Relaxed structures: HfTiPdCu

Films of HfTiPdCu with (110) faces were cut to different thicknesses. Each has the bulk's composition, and bare surfaces. The in-plane lattice was held at the bulk's, and all atoms relaxed.

HfTiPdCu (P4mm), relaxed in PBEsol (VASP):
{"group": "P4mm", "cell": {"a": 3.209, "c": 6.105}, "sites": [["Cu", "1b", 0.5, 0.5, 0.7542], ["Hf", "1a", 0, 0, 0.9993], ["Pd", "1a", 0, 0, 0.5256], ["Ti", "1b", 0.5, 0.5, 0.2991]]}

The (110) surface of HfTiPdCu (P4mm), 4.5 Å film, relaxed in r2SCAN (VASP):
8
Lattice="6.1594 0 0 0 4.5721 0 0 0 15.2647" pbc="T T F"
Cu 1.475 0 6.534
Pd 2.992 2.286 6.508
Ti 4.241 0 6.643
Hf 0.049 2.286 6.597
Ti 4.241 2.286 8.622
Hf 0.049 0 8.668
Cu 1.475 2.286 8.731
Pd 2.992 0 8.756

The (110) surface of HfTiPdCu (P4mm), 4.5 Å film, relaxed in PBEsol (VASP):
8
Lattice="6.105 0 0 0 4.5387 0 0 0 15.2647" pbc="T T F"
Cu 1.464 0 6.527
Pd 2.96 2.269 6.535
Ti 4.216 0 6.631
Hf 0.04 2.269 6.6
Ti 4.216 2.269 8.634
Hf 0.04 0 8.665
Pd 2.96 0 8.73
Cu 1.464 2.269 8.737

The (110) surface of HfTiPdCu (P4mm), 6.8 Å film, relaxed in r2SCAN (VASP):
12
Lattice="6.1594 0 0 0 4.5721 0 0 0 17.5294" pbc="T T F"
Cu 1.455 0 6.471
Hf 0.078 2.286 6.547
Ti 4.235 0 6.625
Pd 2.971 2.286 6.568
Hf 0.001 0 8.765
Pd 2.923 0 8.765
Cu 1.503 2.286 8.765
Ti 4.368 2.286 8.765
Ti 4.235 0 10.905
Hf 0.078 2.286 10.983
Pd 2.971 2.286 10.962
Cu 1.455 0 11.058

The (110) surface of HfTiPdCu (P4mm), 6.8 Å film, relaxed in PBEsol (VASP):
12
Lattice="6.105 0 0 0 4.5387 0 0 0 17.5294" pbc="T T F"
Cu 1.45 0 6.487
Ti 4.2 0 6.628
Hf 0.064 2.269 6.551
Pd 2.945 2.269 6.587
Pd 2.903 0 8.765
Hf 6.103 0 8.765
Cu 1.487 2.269 8.765
Ti 4.332 2.269 8.765
Ti 4.2 0 10.902
Pd 2.945 2.269 10.942
Cu 1.45 0 11.043
Hf 0.064 2.269 10.979

The (110) surface of HfTiPdCu (P4mm), 9.1 Å film, relaxed in r2SCAN (VASP):
16
Lattice="6.1594 0 0 0 4.5721 0 0 0 19.7941" pbc="T T F"
Cu 1.459 0 6.464
Hf 0.067 2.286 6.521
Ti 4.205 0 6.632
Pd 2.986 2.286 6.561
Hf 0.017 0 8.723
Cu 1.493 2.286 8.728
Pd 2.924 0 8.79
Ti 4.364 2.286 8.761
Ti 4.364 0 11.033
Pd 2.924 2.286 11.004
Cu 1.493 0 11.066
Hf 0.017 2.286 11.071
Pd 2.986 0 13.233
Ti 4.205 2.286 13.162
Hf 0.067 0 13.273
Cu 1.459 2.286 13.33

The (110) surface of HfTiPdCu (P4mm), 9.1 Å film, relaxed in PBEsol (VASP):
16
Lattice="6.105 0 0 0 4.5387 0 0 0 19.7941" pbc="T T F"
Cu 1.457 0 6.489
Hf 0.056 2.269 6.538
Ti 4.172 0 6.648
Pd 2.96 2.269 6.588
Hf 0.011 0 8.728
Cu 1.478 2.269 8.739
Pd 2.9 0 8.8
Ti 4.327 2.269 8.768
Ti 4.327 0 11.026
Pd 2.9 2.269 10.994
Cu 1.478 0 11.055
Hf 0.011 2.269 11.066
Ti 4.172 2.269 13.146
Pd 2.96 0 13.206
Hf 0.056 0 13.256
Cu 1.457 2.269 13.306
